Monoclinic Mg2RuIn2Ga from first principles

This crystal was modelled from Mg2RuGa3 (R-3m) by replacing 66.7% of the Ga by In in an ordered pattern.

We optimised the atoms and lattice with plane-wave r2SCAN in our DFT code, keeping the symmetry. For comparison we relaxed it with the hybrid HSE06 (our DFT code) and PBEsol (our DFT code).

Computing times, on virtual CPUs of a shared AMD EPYC server
Method | k-points | One run
r2SCAN (our DFT code) | 9×9×9 | 96 s on 1 CPU
r2SCAN (VASP) | 9×9×9 | not given
PBEsol (our DFT code) | 9×9×9 | 61 s on 1 CPU
OFR2 (VASP) | 9×9×9 | not given
HSE06 (our DFT code) | 7×7×7 | 52 s on 6 CPUs
One run is the wall time to compute the 6-atom cell from scratch, at fixed geometry with those k-points, plus any analysis of its bands, orbitals and charges, which differs between methods.

A machine-learned potential finds that this structure, once disturbed, distorts and gains at least 88 meV per atom. HSE06 tends to make a metal's bands too wide and its moments too large, so a GGA is often nearer to measurement. The density of states is a broadened average over interpolated bands, and can be 20% or more from the value at the Fermi level itself.

data_Mg2RuIn2Ga
_symmetry_space_group_name_H-M 'C2/m'
_symmetry_Int_Tables_number 12
_cell_length_a 9.144
_cell_length_b 5.856
_cell_length_c 5.238
_cell_angle_alpha 90
_cell_angle_beta 123.64
_cell_angle_gamma 90
loop_
_atom_site_label
_atom_site_fract_x
_atom_site_fract_y
_atom_site_fract_z
Mg1 0.359 0 0.6118
In1 0.25 0.25 0
Ga1 0 0 0.5
Ru1 0 0 0

At 0 K, r2SCAN finds it unstable, with imaginary vibration at the zone centre (down to 65i cm⁻¹).

Property | Method and value
Formation energy (eV/atom) | r2SCAN gives −0.118, HSE06 gives −0.143, PBEsol gives −0.091
Volume per atom (Å³) | r2SCAN gives 19.46, HSE06 gives 19.52, PBEsol gives 19.23
Bulk modulus (GPa) | HSE06 gives 83, PBEsol gives 85
Density of states within 0.4 eV of E_F (states/eV per atom) | r2SCAN gives 0.40, HSE06 gives 0.33, PBEsol gives 0.43
Shear modulus (GPa) | HSE06 gives 43, PBEsol gives 43
Debye temperature from elasticity (K) | HSE06 gives 320, PBEsol gives 318

It has no band gap in r2SCAN. It has none in HSE06 either. The machine-learned potential SevenNet-0 has no result, as it relaxes the crystal to another structure.